Crystal record: MnFeNi4Pt2 (P-4m2)

This crystal was modelled from MnFeNi6 (P4/mmm; itself made from Ni3Fe by substitution) by replacing 33.3% of the Ni by Pt in an ordered pattern.

Method
Structure relaxed by PBE in the program GPAW. Also run on that structure: r2SCAN (VASP). Relaxed separately: the machine-learned potential PET-OMat-S.

Computing times, on virtual CPUs of a shared server
Method | k-points | One run
PBE (GPAW) | 10×10×5 | 6.4 min on 8 CPUs
r2SCAN (VASP) | 10×10×5 | not given
PET-OMat-S | n/a | under 1 s on 1 CPU
One run is the wall time to compute the 8-atom cell from scratch, at fixed geometry with those k-points, plus any analysis of its bands, orbitals and charges, which differs between methods.

The density of states is a broadened average over interpolated bands, and can be 20% or more from the value at the Fermi level itself. The formation energy's elemental references include antiferromagnetic fcc Mn. The spins were started parallel, and another order may lie lower.

Structure
The crystal is tetragonal (P-4m2). Its primitive cell in extended XYZ format, in Å:
8
Lattice="0 -3.6994 0 3.6994 0 0 0 0 7.3978" pbc="T T T"
Mn 0 0 0
Fe 0 0 3.699
Pt 0 -1.85 5.526
Pt 1.85 0 1.872
Ni 1.85 0 5.508
Ni 1.85 -1.85 0
Ni 0 -1.85 1.889
Ni 1.85 -1.85 3.699

Properties
Property | PBE | PET-OMat-S | r2SCAN
Formation energy (eV/atom) | −0.196 | −0.213 | n/a
Spin moment per atom (μB) | 1.26 | n/a | 1.34
Volume per atom (Å³) | 12.66 | 12.52 | n/a
Bulk modulus (GPa) | n/a | 148 | n/a
Density of states at E_F (states/eV per atom) | 0.67 | n/a | 0.44

It has no band gap in PBE, and the states at the Fermi level are mainly Ni d.

Stability
At 0 K, PET-OMat-S finds no imaginary vibration in a supercell of 32 atoms.